Relaxed structures: CuGaO2

In CuGaO2, one Ga atom in 8 was replaced by Al, Ge or Pb. All runs used one cell of 32 atoms, in which the atoms and the lattice relaxed.

CuGaO2 (Pna21), relaxed in r2SCAN+rVV10:
{"group": "Pna2_1", "cell": {"a": 5.297, "b": 6.463, "c": 5.415}, "sites": [["Cu", "4a", 0.0504, 0.8309, 0.537], ["Ga", "4a", 0.0854, 0.3791, 0.4863], ["O", "4a", 0.0572, 0.3979, 0.8247], ["O", "4a", 0.0771, 0.8668, 0.8984]]}

CuGaO2 (Pna21), relaxed in HSE12:
{"group": "Pna2_1", "cell": {"a": 5.426, "b": 6.566, "c": 5.332}, "sites": [["Cu", "4a", 0.0644, 0.144, 0.9853], ["Ga", "4a", 0.0809, 0.6239, 0.006], ["O", "4a", 0.0559, 0.5981, 0.6636], ["O", "4a", 0.0933, 0.1454, 0.5987]]}

Al substituting for Ga in CuGaO2 (Pna21), 1 in 8, relaxed in r2SCAN:
32
Lattice="5.3376 0.0106 -5.4117 -5.327 -0.0131 -5.4011 5.3465 6.4911 -0.0038" pbc="T T T"
O 4.918 5.613 -10.241
Cu 2.389 4.346 -8.336
Cu 5.124 5.33 -8.293
Ga 2.224 0.789 -8.053
Ga -0.432 2.458 -8.045
O 0.434 0.866 -7.576
O 3.087 2.381 -7.582
O 2.984 5.818 -7.179
O 8.329 5.843 -7.17
O 0.301 3.901 -7.15
O 5.589 3.888 -7.069
Cu 0.251 1.097 -5.616
Cu 5.577 1.122 -5.582
Cu -2.397 2.131 -5.618
Cu 2.907 2.13 -5.633
Ga 0.467 4.027 -5.321
Al 5.799 4.043 -5.325
Ga 3.162 5.68 -5.349
Ga 8.456 5.703 -5.333
O 2.263 4.107 -4.866
O 7.52 4.149 -4.901
O 4.948 5.548 -4.879
O -2.928 0.642 -4.471
O 2.38 0.672 -4.458
O 5.123 2.657 -4.459
O -0.273 2.575 -4.443
Cu 2.446 4.369 -2.922
Cu 5.101 5.42 -2.904
Ga 2.219 0.801 -2.625
Ga -0.45 2.459 -2.609
O 3.101 2.39 -2.175
O 0.43 0.875 -2.137

Al substituting for Ga in CuGaO2 (Pna21), 1 in 8, relaxed in PBEsol:
32
Lattice="5.3332 0.0091 -5.4121 -5.3224 -0.0122 -5.4013 5.3406 6.4432 -0.0035" pbc="T T T"
O 4.926 5.603 -10.23
Cu 2.401 4.334 -8.359
Cu 5.122 5.276 -8.312
Ga 2.223 0.775 -8.04
Ga -0.43 2.444 -8.028
O 0.421 0.829 -7.562
O 3.072 2.391 -7.573
O 3.009 5.754 -7.183
O 8.35 5.776 -7.172
O 0.328 3.894 -7.149
O 5.605 3.879 -7.072
Cu 2.899 2.102 -5.653
Cu 0.242 1.107 -5.636
Cu 5.567 1.138 -5.612
Cu -2.419 2.097 -5.641
Ga 0.464 3.994 -5.305
Al 5.795 4.004 -5.313
Ga 3.158 5.644 -5.338
Ga 8.449 5.668 -5.322
O 2.273 4.049 -4.856
O 7.527 4.089 -4.89
O 4.955 5.53 -4.868
O -2.954 0.656 -4.472
O 2.35 0.689 -4.461
O 5.095 2.614 -4.457
O -0.303 2.534 -4.448
Cu 2.455 4.353 -2.942
Cu 5.11 5.353 -2.927
Ga 2.216 0.79 -2.614
Ga -0.451 2.446 -2.6
O 3.085 2.401 -2.163
O 0.415 0.839 -2.13

Al substituting for Ga in CuGaO2 (Pna21), 1 in 8, relaxed in HSE12:
32
Lattice="5.4364 0.0182 -5.2499 -5.452 -0.0318 -5.2657 5.4745 6.6144 0.016" pbc="T T T"
O 4.904 5.603 -9.973
Ga 2.305 0.827 -7.888
Ga -0.42 2.478 -7.884
Cu 2.383 4.182 -7.944
Cu 5.253 5.751 -7.815
O 0.543 0.985 -7.371
O 3.251 2.331 -7.375
O 0.312 3.948 -7.069
O 3.063 5.921 -7.078
O 5.732 3.944 -6.994
Cu 3.073 2.424 -5.267
Ga 3.175 5.754 -5.25
Cu 0.243 0.804 -5.205
Cu 5.643 0.874 -5.194
Cu -2.496 2.444 -5.23
Ga 0.44 4.1 -5.244
Al 5.876 4.126 -5.248
Ga 8.598 5.804 -5.238
O 7.57 4.332 -4.783
O 4.943 5.547 -4.761
O 2.2 4.272 -4.733
O -3.005 0.632 -4.466
O 2.403 0.67 -4.443
O -0.29 2.624 -4.437
O 5.202 2.716 -4.443
Cu 5.232 5.78 -2.658
Ga 2.309 0.828 -2.61
Ga -0.416 2.473 -2.608
Cu 2.417 4.182 -2.609
O 0.547 0.985 -2.088
O 3.272 2.327 -2.116
O 3.08 5.947 -1.818

Al substituting for Ga in CuGaO2 (Pna21), 1 in 8, relaxed in HSE06:
32
Lattice="5.4132 0.009 -5.3438 -5.4126 -0.0113 -5.3434 5.4251 6.5627 0.0011" pbc="T T T"
O 4.915 5.62 -10.138
Cu 2.354 4.27 -8.146
Cu 5.155 5.522 -8.103
Ga 2.275 0.814 -7.988
Ga -0.424 2.473 -7.988
O 0.497 0.936 -7.496
O 3.196 2.351 -7.495
O 0.309 3.926 -7.124
O 3.03 5.901 -7.14
O 8.448 5.925 -7.131
O 5.697 3.909 -7.042
Cu 2.997 2.283 -5.467
Cu 0.293 0.963 -5.446
Cu 5.683 0.996 -5.405
Cu -2.382 2.303 -5.447
Ga 0.444 4.087 -5.297
Al 5.859 4.093 -5.296
Ga 3.178 5.73 -5.312
Ga 8.55 5.753 -5.298
O 2.223 4.212 -4.814
O 7.565 4.248 -4.846
O 4.954 5.554 -4.838
O -2.982 0.632 -4.471
O 2.403 0.659 -4.453
O 5.174 2.701 -4.462
O -0.293 2.628 -4.443
Cu 2.419 4.284 -2.785
Cu 5.135 5.617 -2.788
Ga 2.276 0.819 -2.621
Ga -0.432 2.472 -2.61
O 3.21 2.355 -2.153
O 0.499 0.94 -2.123

Ge substituting for Ga in CuGaO2 (Pna21), 1 in 8, relaxed in r2SCAN:
32
Lattice="5.3869 -0.0722 -5.4021 -5.348 0.0403 -5.3639 5.2999 6.4903 -0.0002" pbc="T T T"
O 4.929 5.533 -10.239
Cu 4.7 5.502 -8.232
Ga -0.419 2.465 -8.069
Cu 2.427 4.192 -8.108
Ga 2.231 0.745 -7.977
O 0.429 0.876 -7.576
O 3.136 2.308 -7.509
O 0.362 3.924 -7.238
O 5.674 3.868 -7.148
O 8.303 5.797 -7.114
O 2.96 5.879 -7.128
Cu 0.379 1.068 -5.552
Cu -2.29 2.192 -5.555
Cu 2.803 2.216 -5.503
Ga 0.42 4.049 -5.382
Ge 5.792 3.974 -5.38
Ga 8.474 5.647 -5.274
Ga 3.113 5.679 -5.288
O 7.485 4.085 -4.854
O 4.937 5.467 -4.876
O 2.194 4.127 -4.819
O 5.078 2.56 -4.58
O 2.349 0.594 -4.457
O -0.381 2.619 -4.5
O -2.936 0.645 -4.412
Cu 2.499 4.29 -2.826
Ga -0.488 2.491 -2.657
Cu 4.841 5.55 -2.737
Ga 2.203 0.796 -2.619
O 0.406 0.934 -2.157
O 3.146 2.357 -2.195
Cu 0.664 0.904 -0.143

Ge substituting for Ga in CuGaO2 (Pna21), 1 in 8, relaxed in PBEsol:
32
Lattice="5.384 -0.0727 -5.3898 -5.3507 0.026 -5.357 5.3075 6.4292 0.0115" pbc="T T T"
O 4.98 5.49 -10.203
Cu 2.393 4.201 -8.157
Cu 4.649 5.462 -8.234
Ga -0.423 2.438 -8.06
Ga 2.231 0.732 -7.914
O 0.409 0.829 -7.551
O 3.124 2.328 -7.475
O 0.396 3.902 -7.252
O 5.708 3.858 -7.171
O 8.339 5.712 -7.053
O 2.991 5.777 -7.078
Cu 0.364 1.052 -5.559
Cu -2.289 2.132 -5.561
Cu 2.798 2.134 -5.527
Ge 5.806 3.913 -5.384
Ga 0.443 3.986 -5.386
Ga 3.129 5.614 -5.216
Ga 8.498 5.586 -5.19
O 2.212 4.035 -4.78
O 7.51 3.985 -4.827
O 4.978 5.431 -4.842
O 5.048 2.499 -4.593
O -0.407 2.568 -4.509
O 2.313 0.603 -4.427
O -2.961 0.658 -4.382
Cu 2.491 4.283 -2.831
Cu 4.783 5.499 -2.764
Ga -0.493 2.473 -2.655
Ga 2.197 0.783 -2.568
O 3.143 2.364 -2.169
O 0.38 0.897 -2.133
Cu 0.713 0.898 -0.158

Ge substituting for Ga in CuGaO2 (Pna21), 1 in 8, relaxed in r2SCAN+rVV10:
32
Lattice="5.3529 -0.0813 -5.3872 -5.3144 0.0401 -5.3491 5.2608 6.4539 0.0054" pbc="T T T"
O 4.917 5.5 -10.21
Cu 4.664 5.476 -8.208
Cu 2.406 4.172 -8.086
Ga -0.428 2.449 -8.049
Ga 2.211 0.734 -7.945
O 0.41 0.859 -7.553
O 3.107 2.3 -7.48
O 0.367 3.903 -7.229
O 5.658 3.842 -7.141
O 2.943 5.841 -7.094
O 8.245 5.753 -7.075
Cu 0.397 1.038 -5.523
Cu -2.288 2.195 -5.536
Cu 2.807 2.194 -5.477
Ge 5.76 3.936 -5.372
Ga 0.425 4.02 -5.377
Ga 3.1 5.652 -5.256
Ga 8.426 5.603 -5.238
O 4.926 5.438 -4.861
O 7.45 4.028 -4.833
O 2.19 4.094 -4.8
O 5.018 2.532 -4.578
O -0.388 2.6 -4.498
O -2.92 0.647 -4.391
O 2.32 0.579 -4.44
Cu 2.455 4.273 -2.811
Ga -0.491 2.483 -2.658
Cu 4.772 5.515 -2.736
Ga 2.177 0.783 -2.603
O 0.383 0.919 -2.152
O 3.109 2.348 -2.186
Cu 0.657 0.9 -0.144

Ge substituting for Ga in CuGaO2 (Pna21), 1 in 8, relaxed in HSE06:
32
Lattice="5.4651 -0.0241 -5.3594 -5.4436 0.0138 -5.3394 5.4321 6.6144 -0.0046" pbc="T T T"
O 4.906 5.63 -10.163
Cu 4.942 5.703 -8.087
Ga 2.3 0.799 -8.014
Ga -0.401 2.501 -8.008
Cu 2.374 4.183 -8.015
O 0.522 0.967 -7.524
O 3.247 2.313 -7.491
O 0.319 3.973 -7.163
O 8.474 5.948 -7.172
O 3.022 5.971 -7.17
O 5.746 3.945 -7.09
Cu 0.465 1.019 -5.454
Cu -2.164 2.289 -5.462
Cu 5.933 0.794 -5.42
Cu 2.937 2.432 -5.42
Ge 5.872 4.11 -5.327
Ga 0.405 4.151 -5.32
Ga 3.145 5.783 -5.333
Ga 8.58 5.794 -5.333
O 2.182 4.285 -4.799
O 7.572 4.275 -4.846
O 4.949 5.555 -4.837
O -3.009 0.65 -4.49
O 2.403 0.657 -4.509
O -0.325 2.679 -4.46
O 5.206 2.672 -4.535
Ga 2.285 0.813 -2.665
Cu 2.494 4.219 -2.732
Cu 5.012 5.721 -2.673
Ga -0.449 2.491 -2.624
O 3.259 2.332 -2.183
O 0.519 0.989 -2.139

Pb substituting for Ga in CuGaO2 (Pna21), 1 in 8, spin-polarized, relaxed in r2SCAN:
32
Lattice="5.6989 0.0097 -5.2885 -5.6055 -0.0981 -5.2031 5.7174 6.6825 0.0108" pbc="T T T"
O 3.093 4.359 -9.523
Cu 2.055 4.175 -7.975
Ga 2.444 0.747 -7.836
Ga -0.317 2.356 -7.622
Cu 4.741 5.101 -7.559
O 3.589 2.153 -7.387
O 0.766 0.97 -7.139
O 8.827 5.91 -6.999
O 0.526 3.865 -6.874
O 3.232 5.986 -6.907
Cu 0.155 0.395 -5.469
Cu 3.74 2.538 -5.452
Cu -2.352 2.933 -5.457
Cu 6.087 1.196 -5.377
Pb 6.405 4.34 -5.387
Ga 9.302 6.006 -5.194
Ga 3.149 5.875 -5.046
Ga 0.581 4.081 -4.888
O -0.198 5.772 -4.931
O -0.353 2.412 -4.772
O 2.474 4.175 -4.679
O 2.736 0.776 -4.458
O -3.469 0.655 -4.385
O 5.255 2.522 -4.255
O 4.765 6.23 -4.221
Ga -0.445 2.231 -2.933
O 0.403 3.933 -2.8
Ga 2.451 0.867 -2.658
Cu 5.347 5.327 -2.722
Cu 2.488 4.154 -2.467
O 0.714 1.063 -2.084
O 3.477 2.295 -2.001

Pb substituting for Ga in CuGaO2 (Pna21), 1 in 8, spin-polarized, relaxed in PBEsol:
32
Lattice="5.6768 -0.0026 -5.3255 -5.5524 -0.0681 -5.2059 5.6552 6.5731 -0.017" pbc="T T T"
O 5.458 5.746 -10.198
O 3.041 4.273 -9.598
Cu 2.084 4.101 -7.992
Ga 2.431 0.75 -7.903
Ga -0.308 2.343 -7.645
Cu 4.755 5.071 -7.63
O 3.523 2.203 -7.43
O 0.753 0.922 -7.186
O 8.8 5.814 -7.093
O 3.213 5.877 -6.971
O 0.554 3.841 -6.87
Cu 0.254 0.42 -5.453
Cu 6.049 1.217 -5.473
Cu 3.73 2.491 -5.511
Cu -2.35 2.843 -5.462
Pb 6.33 4.222 -5.444
Ga 9.209 5.903 -5.261
Ga 3.16 5.812 -5.096
Ga 0.58 4.059 -4.88
O -0.373 2.385 -4.78
O 2.477 4.127 -4.663
O 2.609 0.753 -4.523
O -3.384 0.732 -4.431
O 5.194 2.462 -4.275
O 4.785 6.124 -4.261
Ga -0.466 2.226 -2.924
O 0.44 3.902 -2.796
Ga 2.392 0.812 -2.705
Cu 5.325 5.243 -2.74
Cu 2.582 4.059 -2.508
O 0.657 0.993 -2.093
O 3.418 2.245 -2.032

Pb substituting for Ga in CuGaO2 (Pna21), 1 in 8, spin-polarized, relaxed in r2SCAN+rVV10:
32
Lattice="5.6767 0.0062 -5.2991 -5.5517 -0.0736 -5.1791 5.6632 6.5813 -0.0195" pbc="T T T"
O 3.091 4.302 -9.525
Cu 2.072 4.115 -7.96
Ga 2.441 0.752 -7.859
Ga -0.311 2.327 -7.597
Cu 4.772 5.077 -7.592
O 3.555 2.179 -7.402
O 0.765 0.92 -7.16
O 8.805 5.834 -7.047
O 3.227 5.899 -6.935
O 0.544 3.825 -6.849
Cu 3.703 2.532 -5.469
Cu 0.234 0.397 -5.437
Cu 6.041 1.221 -5.426
Cu -2.363 2.841 -5.413
Pb 6.362 4.254 -5.398
Ga 9.234 5.919 -5.232
Ga 3.155 5.825 -5.075
Ga 0.59 4.044 -4.875
O -0.195 5.733 -4.883
O -0.349 2.377 -4.778
O 2.481 4.134 -4.682
O 2.644 0.76 -4.492
O -3.403 0.723 -4.405
O 5.19 2.471 -4.249
O 4.75 6.176 -4.218
Ga -0.456 2.205 -2.938
O 0.437 3.881 -2.807
Ga 2.407 0.829 -2.684
Cu 5.325 5.264 -2.723
Cu 2.529 4.075 -2.479
O 0.676 1.01 -2.086
O 3.428 2.244 -2.014
